Relaxed structures: MgCdS2

Films of MgCdS2 with (11-20) faces were cut to different thicknesses. Each has the bulk's composition, and bare surfaces. The in-plane lattice was held at the bulk's, and all atoms relaxed.

The (11-20) surface of MgCdS2 (P3m1), 4.1 Å film, relaxed in r2SCAN (VASP):
8
Lattice="6.6267 0 0 0 7.0837 0 0 0 15.038" pbc="T T F"
S 5.633 3.62 6.28
S 2.429 1.103 6.44
Cd 0.112 1.583 7.138
Mg 3.449 3.138 7.081
Cd 0.112 5.125 7.9
Mg 3.449 6.68 7.957
S 2.429 4.645 8.598
S 5.633 0.078 8.758

The (11-20) surface of MgCdS2 (P3m1), 6.1 Å film, relaxed in r2SCAN (VASP):
12
Lattice="6.6267 0 0 0 7.0837 0 0 0 17.0761" pbc="T T F"
S 5.717 3.692 6.321
S 2.532 1.059 6.455
Cd 0.156 1.534 6.811
Mg 3.449 3.215 6.817
S 5.662 0.046 8.538
S 2.474 4.639 8.538
Cd 6.472 4.699 8.538
Mg 3.177 7.035 8.538
Cd 0.156 1.534 10.265
Mg 3.449 3.215 10.259
S 2.532 1.059 10.621
S 5.717 3.692 10.756

The (11-20) surface of MgCdS2 (P3m1), 8.2 Å film, relaxed in r2SCAN (VASP):
16
Lattice="6.6267 0 0 0 7.0837 0 0 0 19.1141" pbc="T T F"
S 5.725 3.655 6.245
S 2.533 1.093 6.458
Cd 0.175 1.553 6.932
Mg 3.501 3.202 6.925
Cd 6.548 4.736 8.353
Mg 3.214 7.032 8.461
S 5.682 0.035 8.602
S 2.496 4.668 8.572
S 2.496 1.126 10.542
S 5.682 3.577 10.512
Mg 3.214 3.49 10.653
Cd 6.548 1.194 10.762
Cd 0.175 5.095 12.182
Mg 3.501 6.744 12.189
S 2.533 4.635 12.656
S 5.725 0.113 12.869
